Monoclinic RuCo4Ni2 from first principles

The starting structure is that of Co (Fm-3m), with 2/7 of the Co replaced by Ni and 1/7 of the Co replaced by Ru in one ordered arrangement.

We optimised the atoms and lattice with plane-wave PBEsol in VASP, keeping the symmetry. We then ran r2SCAN (VASP) on the result. For comparison we relaxed it with the machine-learned potential PET-OMat-S.

Computing times, on virtual CPUs of a shared server
Method | k-points | One run
PBEsol (VASP) | 14×14×6 | 2.8 min on 12 CPUs
r2SCAN (VASP) | 14×14×6 | 14 min on 16 CPUs
PET-OMat-S | n/a | under 1 s on 1 CPU
One run is the wall time to compute the 7-atom cell from scratch, at fixed geometry with those k-points, plus any analysis of its bands, orbitals and charges, which differs between methods.

The density of states is a broadened average over interpolated bands, and can be 20% or more from the value at the Fermi level itself. The spins were started parallel, and another order may lie lower.

The crystal is monoclinic (Cm). Its primitive cell in fractional coordinates:
a, b, c = 2.483, 5.548, 6.09 Å; α, β, γ = 111.34°, 90°, 102.93°
Co 0.8544 0.7088 0.5651
Co 0.7189 0.4379 0.1482
Co 0.4282 0.8564 0.2927
Co 0.1459 0.2919 0.4295
Ni 0.5702 0.1405 0.7065
Ni 0.2817 0.5635 0.8552
Ru 0.0006 0.0011 0.0027

Property | PBEsol | PET-OMat-S | r2SCAN
Formation energy (eV/atom) | 0.085 | 0.081 | n/a
Spin moment per atom (μB) | 1.03 | n/a | 1.31
Volume per atom (Å³) | 10.84 | 11.33 | n/a
Bulk modulus (GPa) | n/a | 177 | n/a
Density of states at E_F (states/eV per atom) | 1.32 | n/a | 0.96

It has no band gap in PBEsol, and the states at the Fermi level are mainly Co d and Ni d.

At 0 K, PET-OMat-S finds no imaginary vibration in a supercell of 28 atoms. In PBEsol it is unstable against its elements.